Relaxed structures: Hf3TiO8

Biaxial strain was applied to Hf3TiO8 in the (001) plane. Positive strain is tensile. Indices refer to the conventional cell of the ordered crystal (C2/m). On the tetragonal axes of the simpler crystal in which Ti and Hf aren't told apart, (001) is of the type {100}. The atoms and the rest of the lattice relaxed, so that the only stress is the imposed one.

Hf3TiO8 (C2/m), relaxed in r2SCAN+D3(BJ) (our DFT code):
{"group": "C2/m", "cell": {"a": 9.502, "b": 6.311, "c": 4.776, "beta": 90.08}, "sites": [["Hf", "2a", 0, 0, 0], ["Hf", "4f", 0.25, 0.25, 0.5], ["O", "4i", 0.1478, 0, 0.3136], ["O", "4i", 0.1508, 0.5, 0.2909], ["O", "8j", 0.096, 0.2624, 0.8103], ["Ti", "2b", 0, 0.5, 0]]}

Hf3TiO8 (C2/m), relaxed in vdW-DF (SIESTA):
{"group": "C2/m", "cell": {"a": 9.667, "b": 6.401, "c": 4.853, "beta": 90.11}, "sites": [["Hf", "2a", 0, 0, 0], ["Hf", "4f", 0.25, 0.25, 0.5], ["O", "4i", 0.1486, 0, 0.3126], ["O", "4i", 0.1518, 0.5, 0.2925], ["O", "8j", 0.0956, 0.2615, 0.8099], ["Ti", "2b", 0, 0.5, 0]]}

Hf3TiO8 (C2/m), -0.8% biaxial strain in the (001) plane, relaxed in r2SCAN (our DFT code):
{"group": "C2/m", "cell": {"a": 9.45, "b": 6.268, "c": 4.833, "beta": 90.05}, "sites": [["Hf", "2a", 0, 0, 0], ["Hf", "4f", 0.25, 0.25, 0.5], ["O", "4i", 0.1461, 0, 0.3156], ["O", "4i", 0.1496, 0.5, 0.2933], ["O", "8j", 0.0975, 0.2626, 0.8127], ["Ti", "2b", 0, 0.5, 0]]}

Hf3TiO8 (C2/m), -0.8% biaxial strain in the (001) plane, relaxed in PBEsol (our DFT code):
{"group": "C2/m", "cell": {"a": 9.435, "b": 6.245, "c": 4.827, "beta": 90.0}, "sites": [["Hf", "2a", 0, 0, 0], ["Hf", "4f", 0.25, 0.25, 0.5], ["O", "4i", 0.1458, 0, 0.3157], ["O", "4i", 0.1494, 0.5, 0.2935], ["O", "8j", 0.0976, 0.2629, 0.8129], ["Ti", "2b", 0, 0.5, 0]]}

Hf3TiO8 (C2/m), -0.8% biaxial strain in the (001) plane, relaxed in r2SCAN+D3(BJ) (our DFT code):
{"group": "C2/m", "cell": {"a": 9.426, "b": 6.26, "c": 4.823, "beta": 90.04}, "sites": [["Hf", "2a", 0, 0, 0], ["Hf", "4f", 0.25, 0.25, 0.5], ["O", "4i", 0.1457, 0, 0.3162], ["O", "4i", 0.1493, 0.5, 0.2934], ["O", "8j", 0.0978, 0.2626, 0.8131], ["Ti", "2b", 0, 0.5, 0]]}

Hf3TiO8 (C2/m), -0.8% biaxial strain in the (001) plane, relaxed in vdW-DF (SIESTA):
{"group": "C2/m", "cell": {"a": 9.589, "b": 6.35, "c": 4.899, "beta": 90.07}, "sites": [["Hf", "2a", 0, 0, 0], ["Hf", "4f", 0.25, 0.25, 0.5], ["O", "4i", 0.1468, 0, 0.3147], ["O", "4i", 0.1505, 0.5, 0.2946], ["O", "8j", 0.0971, 0.2618, 0.8122], ["Ti", "2b", 0, 0.5, 0]]}

Hf3TiO8 (C2/m), -1.6% biaxial strain in the (001) plane, relaxed in r2SCAN (our DFT code):
{"group": "C2/m", "cell": {"a": 9.374, "b": 6.218, "c": 4.879, "beta": 90.01}, "sites": [["Hf", "2a", 0, 0, 0], ["Hf", "4f", 0.25, 0.25, 0.5], ["O", "4i", 0.1439, 0, 0.3183], ["O", "4i", 0.1479, 0.5, 0.296], ["O", "8j", 0.0994, 0.2628, 0.8155], ["Ti", "2b", 0, 0.5, 0]]}

Hf3TiO8 (C2/m), -1.6% biaxial strain in the (001) plane, relaxed in PBEsol (our DFT code):
{"group": "C2/m", "cell": {"a": 9.358, "b": 6.195, "c": 4.874, "beta": 90.03}, "sites": [["Hf", "2a", 0, 0, 0], ["Hf", "4f", 0.25, 0.25, 0.5], ["O", "4i", 0.1434, 0, 0.6814], ["O", "4i", 0.1476, 0.5, 0.7036], ["O", "8j", 0.0997, 0.2631, 0.184], ["Ti", "2b", 0, 0.5, 0]]}

Hf3TiO8 (C2/m), -1.6% biaxial strain in the (001) plane, relaxed in r2SCAN+D3(BJ) (our DFT code):
{"group": "C2/m", "cell": {"a": 9.35, "b": 6.21, "c": 4.869, "beta": 90.01}, "sites": [["Hf", "2a", 0, 0, 0], ["Hf", "4f", 0.25, 0.25, 0.5], ["O", "4i", 0.1434, 0, 0.3191], ["O", "4i", 0.1474, 0.5, 0.2964], ["O", "8j", 0.0999, 0.2629, 0.8162], ["Ti", "2b", 0, 0.5, 0]]}

Hf3TiO8 (C2/m), -1.6% biaxial strain in the (001) plane, relaxed in vdW-DF (SIESTA):
{"group": "C2/m", "cell": {"a": 9.512, "b": 6.299, "c": 4.946, "beta": 90.04}, "sites": [["Hf", "2a", 0, 0, 0], ["Hf", "4f", 0.25, 0.25, 0.5], ["O", "4i", 0.1448, 0, 0.317], ["O", "4i", 0.149, 0.5, 0.2971], ["O", "8j", 0.0988, 0.2621, 0.8148], ["Ti", "2b", 0, 0.5, 0]]}

Hf3TiO8 (C2/m), -2.4% biaxial strain in the (001) plane, relaxed in r2SCAN (our DFT code):
{"group": "C2/m", "cell": {"a": 9.298, "b": 6.167, "c": 4.924, "beta": 90.02}, "sites": [["Hf", "2a", 0, 0, 0], ["Hf", "4f", 0.25, 0.25, 0.5], ["O", "4i", 0.1415, 0, 0.6789], ["O", "4i", 0.1459, 0.5, 0.7012], ["O", "8j", 0.1015, 0.263, 0.1815], ["Ti", "2b", 0, 0.5, 0]]}

Hf3TiO8 (C2/m), -2.4% biaxial strain in the (001) plane, relaxed in PBEsol (our DFT code):
{"group": "C2/m", "cell": {"a": 9.282, "b": 6.144, "c": 4.919, "beta": 90.06}, "sites": [["Hf", "2a", 0, 0, 0], ["Hf", "4f", 0.25, 0.25, 0.5], ["O", "4i", 0.141, 0, 0.6784], ["O", "4i", 0.1455, 0.5, 0.7006], ["O", "8j", 0.1019, 0.2633, 0.1809], ["Ti", "2b", 0, 0.5, 0]]}

Hf3TiO8 (C2/m), -2.4% biaxial strain in the (001) plane, relaxed in r2SCAN+D3(BJ) (our DFT code):
{"group": "C2/m", "cell": {"a": 9.274, "b": 6.159, "c": 4.913, "beta": 90.02}, "sites": [["Hf", "2a", 0, 0, 0], ["Hf", "4f", 0.25, 0.25, 0.5], ["O", "4i", 0.1409, 0, 0.6778], ["O", "4i", 0.1453, 0.5, 0.7005], ["O", "8j", 0.1021, 0.2631, 0.1806], ["Ti", "2b", 0, 0.5, 0]]}

Hf3TiO8 (C2/m), -2.4% biaxial strain in the (001) plane, relaxed in vdW-DF (SIESTA):
{"group": "C2/m", "cell": {"a": 9.435, "b": 6.248, "c": 4.992, "beta": 90.0}, "sites": [["Hf", "2a", 0, 0, 0], ["Hf", "4f", 0.25, 0.25, 0.5], ["O", "4i", 0.1426, 0, 0.6803], ["O", "4i", 0.1472, 0.5, 0.7001], ["O", "8j", 0.1008, 0.2623, 0.1823], ["Ti", "2b", 0, 0.5, 0]]}

Hf3TiO8 (C2/m), -2.4% biaxial strain in the (001) plane, other dimensions held, relaxed in r2SCAN (our DFT code):
{"group": "C2/m", "cell": {"a": 9.298, "b": 6.167, "c": 4.787, "beta": 90.08}, "sites": [["Hf", "2a", 0, 0, 0], ["Hf", "4f", 0.25, 0.25, 0.5], ["O", "4i", 0.1407, 0, 0.3241], ["O", "4i", 0.1447, 0.5, 0.2995], ["O", "8j", 0.1022, 0.2629, 0.8199], ["Ti", "2b", 0, 0.5, 0]]}

Hf3TiO8 (C2/m), -2.4% biaxial strain in the (001) plane, other dimensions held, relaxed in PBEsol (our DFT code):
{"group": "C2/m", "cell": {"a": 9.282, "b": 6.144, "c": 4.78, "beta": 90.03}, "sites": [["Hf", "2a", 0, 0, 0], ["Hf", "4f", 0.25, 0.25, 0.5], ["O", "4i", 0.1395, 0, 0.326], ["O", "4i", 0.1436, 0.5, 0.3013], ["O", "8j", 0.1032, 0.2632, 0.8218], ["Ti", "2b", 0, 0.5, 0]]}

Hf3TiO8 (C2/m), -2.4% biaxial strain in the (001) plane, other dimensions held, relaxed in r2SCAN+D3(BJ) (our DFT code):
{"group": "C2/m", "cell": {"a": 9.274, "b": 6.159, "c": 4.776, "beta": 90.08}, "sites": [["Hf", "2a", 0, 0, 0], ["Hf", "4f", 0.25, 0.25, 0.5], ["O", "4i", 0.1394, 0, 0.3265], ["O", "4i", 0.1434, 0.5, 0.3016], ["O", "8j", 0.1034, 0.2629, 0.8221], ["Ti", "2b", 0, 0.5, 0]]}

Hf3TiO8 (C2/m), -2.4% biaxial strain in the (001) plane, other dimensions held, relaxed in vdW-DF (SIESTA):
{"group": "C2/m", "cell": {"a": 9.435, "b": 6.248, "c": 4.853, "beta": 90.11}, "sites": [["Hf", "2a", 0, 0, 0], ["Hf", "4f", 0.25, 0.25, 0.5], ["O", "4i", 0.1425, 0, 0.3212], ["O", "4i", 0.1465, 0.5, 0.2988], ["O", "8j", 0.101, 0.2621, 0.8176], ["Ti", "2b", 0, 0.5, 0]]}
